Relaxed structures: Sr3HfRuO7

In Sr3HfRuO7, every Hf atom was replaced by Ti or Zr. Each began in the structure of Sr3HfRuO7, and the atoms and the lattice relaxed within its symmetry.

Sr3TiRuO7 (I4mm), spin-polarized, relaxed in PBE (VASP):
{"group": "I4mm", "cell": {"a": 3.919, "c": 20.714}, "sites": [["O", "2a", 0, 0, 0.0018], ["O", "2a", 0, 0, 0.1932], ["O", "2a", 0, 0, 0.8033], ["O", "4b", 0, 0.5, 0.0967], ["O", "4b", 0, 0.5, 0.4034], ["Ru", "2a", 0, 0, 0.9029], ["Sr", "2a", 0, 0, 0.3139], ["Sr", "2a", 0, 0, 0.5021], ["Sr", "2a", 0, 0, 0.6847], ["Ti", "2a", 0, 0, 0.098]]}

Sr3TiRuO7 (I4mm), held on the lattice of Sr3HfRuO7, spin-polarized, relaxed in PBE (VASP):
{"group": "I4mm", "cell": {"a": 4.052, "c": 20.803}, "sites": [["O", "2a", 0, 0, 0.0014], ["O", "2a", 0, 0, 0.1918], ["O", "2a", 0, 0, 0.8047], ["O", "4b", 0, 0.5, 0.0965], ["O", "4b", 0, 0.5, 0.4035], ["Ru", "2a", 0, 0, 0.903], ["Sr", "2a", 0, 0, 0.3165], ["Sr", "2a", 0, 0, 0.5015], ["Sr", "2a", 0, 0, 0.6829], ["Ti", "2a", 0, 0, 0.098]]}
